Relaxed structures: AlN

Biaxial strain was applied to AlN in the (0001) plane. Positive strain is tensile. The atoms and the rest of the lattice relaxed, so that the only stress is the imposed one.

AlN (P63mc), -0.8% biaxial strain in the (0001) plane, relaxed in LDA (GPAW):
{"group": "P6_3mc", "cell": {"a": 3.07, "c": 4.978}, "sites": [["Al", "2b", "1/3", "2/3", 0.0003], ["N", "2b", "1/3", "2/3", 0.3797]]}

AlN (P63mc), -1.6% biaxial strain in the (0001) plane, relaxed in LDA (GPAW):
{"group": "P6_3mc", "cell": {"a": 3.045, "c": 5.001}, "sites": [["Al", "2b", "1/3", "2/3", 0.0015], ["N", "2b", "1/3", "2/3", 0.3785]]}

AlN (P63mc), -2.4% biaxial strain in the (0001) plane, relaxed in LDA (GPAW):
{"group": "P6_3mc", "cell": {"a": 3.02, "c": 5.024}, "sites": [["Al", "2b", "1/3", "2/3", 0.0027], ["N", "2b", "1/3", "2/3", 0.3773]]}

AlN (P63mc), -2.4% biaxial strain in the (0001) plane, other dimensions held, relaxed in LDA (GPAW):
{"group": "P6_3mc", "cell": {"a": 3.02, "c": 4.954}, "sites": [["Al", "2b", "1/3", "2/3", 0.0014], ["N", "2b", "1/3", "2/3", 0.3786]]}
